Relaxed structures: MgLaAu2Zn2

In MgLaAu2Zn2, every Mg atom was replaced by Li, Cd or In. Each began in the structure of MgLaAu2Zn2, and the atoms and the lattice relaxed within its symmetry.

MgLaAu2Zn2 (started in C2/m), relaxed in PBEsol (our DFT code) (doubtful: it relaxed to a cell whose proportions differ from the given one's by over 8%):
{"group": "P-3m1", "cell": {"a": 4.474, "c": 6.894}, "sites": [["Au", "2d", "1/3", "2/3", 0.2889], ["La", "1a", 0, 0, 0], ["Mg", "1b", 0, 0, 0.5], ["Zn", "2d", "1/3", "2/3", 0.6963]]}

MgLaAu2Zn2 (C2/m), relaxed in LDA (VASP):
{"group": "C2/m", "cell": {"a": 7.675, "b": 4.431, "c": 6.826, "beta": 90.07}, "sites": [["Au", "4i", 0.1666, 0.5, 0.7103], ["La", "2a", 0, 0, 0], ["Mg", "2c", 0, 0, 0.5], ["Zn", "4i", 0.1667, 0.5, 0.3043]]}

MgLaAu2Zn2 (C2/m), relaxed in r2SCAN+SOC (our DFT code):
{"group": "C2/m", "cell": {"a": 7.747, "b": 4.473, "c": 7.051, "beta": 90.05}, "sites": [["Au", "4i", 0.1666, 0.5, 0.7105], ["La", "2a", 0, 0, 0], ["Mg", "2c", 0, 0, 0.5], ["Zn", "4i", 0.1667, 0.5, 0.311]]}

MgLaAu2Zn2 (started in C2/m), relaxed in mBEEF (VASP):
{"group": "P-3m1", "cell": {"a": 4.46, "c": 7.11}, "sites": [["Au", "2d", "1/3", "2/3", 0.2882], ["La", "1a", 0, 0, 0], ["Mg", "1b", 0, 0, 0.5], ["Zn", "2d", "1/3", "2/3", 0.685]]}

MgLaAu2Zn2 (C2/m), relaxed in HSE06 (our DFT code):
{"group": "C2/m", "cell": {"a": 7.868, "b": 4.543, "c": 6.972, "beta": 90.06}, "sites": [["Au", "4i", 0.1666, 0.5, 0.713], ["La", "2a", 0, 0, 0], ["Mg", "2c", 0, 0, 0.5], ["Zn", "4i", 0.1667, 0.5, 0.3056]]}

MgLaAu2Zn2 (C2/m), relaxed in HISS (our DFT code):
{"group": "C2/m", "cell": {"a": 7.854, "b": 4.535, "c": 6.99, "beta": 90.05}, "sites": [["Au", "4i", 0.1666, 0.5, 0.7116], ["La", "2a", 0, 0, 0], ["Mg", "2c", 0, 0, 0.5], ["Zn", "4i", 0.1667, 0.5, 0.3068]]}

LiLaAu2Zn2 (C2/m), relaxed in HISS (our DFT code):
{"group": "C2/m", "cell": {"a": 7.871, "b": 4.543, "c": 6.756, "beta": 90.01}, "sites": [["Au", "4i", 0.1666, 0.5, 0.2848], ["La", "2a", 0, 0, 0], ["Li", "2c", 0, 0, 0.5], ["Zn", "4i", 0.1667, 0.5, 0.6791]]}

CdLaAu2Zn2 (P-3m1), relaxed in HISS (our DFT code):
{"group": "P-3m1", "cell": {"a": 4.539, "c": 7.042}, "sites": [["Au", "2d", "1/3", "2/3", 0.7216], ["Cd", "1b", 0, 0, 0.5], ["La", "1a", 0, 0, 0], ["Zn", "2d", "1/3", "2/3", 0.3116]]}

InLaAu2Zn2 (started in C2/m), relaxed in PBEsol (our DFT code) (doubtful: it relaxed to a cell whose proportions differ from the given one's by over 8%):
{"group": "P-3m1", "cell": {"a": 4.506, "c": 6.937}, "sites": [["Au", "2d", "1/3", "2/3", 0.2763], ["In", "1b", 0, 0, 0.5], ["La", "1a", 0, 0, 0], ["Zn", "2d", "1/3", "2/3", 0.7101]]}

InLaAu2Zn2 (started in C2/m), relaxed in LDA (VASP):
{"group": "P-3m1", "cell": {"a": 4.463, "c": 6.882}, "sites": [["Au", "2d", "1/3", "2/3", 0.2772], ["In", "1b", 0, 0, 0.5], ["La", "1a", 0, 0, 0], ["Zn", "2d", "1/3", "2/3", 0.7091]]}

InLaAu2Zn2 (started in C2/m), relaxed in r2SCAN+SOC (our DFT code):
{"group": "P-3m1", "cell": {"a": 4.494, "c": 7.166}, "sites": [["Au", "2d", "1/3", "2/3", 0.7223], ["In", "1b", 0, 0, 0.5], ["La", "1a", 0, 0, 0], ["Zn", "2d", "1/3", "2/3", 0.2975]]}

InLaAu2Zn2 (started in C2/m), relaxed in HSE06 (our DFT code):
{"group": "P-3m1", "cell": {"a": 4.581, "c": 6.995}, "sites": [["Au", "2d", "1/3", "2/3", 0.7244], ["In", "1b", 0, 0, 0.5], ["La", "1a", 0, 0, 0], ["Zn", "2d", "1/3", "2/3", 0.2877]]}

InLaAu2Zn2 (started in C2/m), relaxed in HISS (our DFT code):
{"group": "P-3m1", "cell": {"a": 4.541, "c": 7.093}, "sites": [["Au", "2d", "1/3", "2/3", 0.2805], ["In", "1b", 0, 0, 0.5], ["La", "1a", 0, 0, 0], ["Zn", "2d", "1/3", "2/3", 0.7058]]}

CdLaAu2Zn2 (C2/m), held on the lattice of MgLaAu2Zn2, relaxed in r2SCAN (our DFT code):
{"group": "C2/m", "cell": {"a": 7.768, "b": 4.485, "c": 7.053, "beta": 90.04}, "sites": [["Au", "4i", 0.1667, 0.5, 0.2778], ["Cd", "2c", 0, 0, 0.5], ["La", "2a", 0, 0, 0], ["Zn", "4i", 0.1666, 0.5, 0.6885]]}

CdLaAu2Zn2 (C2/m), held on the lattice of MgLaAu2Zn2, relaxed in PBEsol (our DFT code):
{"group": "C2/m", "cell": {"a": 7.75, "b": 4.474, "c": 6.894, "beta": 90.06}, "sites": [["Au", "4i", 0.1667, 0.5, 0.2781], ["Cd", "2c", 0, 0, 0.5], ["La", "2a", 0, 0, 0], ["Zn", "4i", 0.1666, 0.5, 0.6931]]}

CdLaAu2Zn2 (C2/m), held on the lattice of MgLaAu2Zn2, relaxed in HISS (our DFT code):
{"group": "C2/m", "cell": {"a": 7.855, "b": 4.535, "c": 6.989, "beta": 90.04}, "sites": [["Au", "4i", 0.1667, 0.5, 0.2784], ["Cd", "2c", 0, 0, 0.5], ["La", "2a", 0, 0, 0], ["Zn", "4i", 0.1666, 0.5, 0.6892]]}
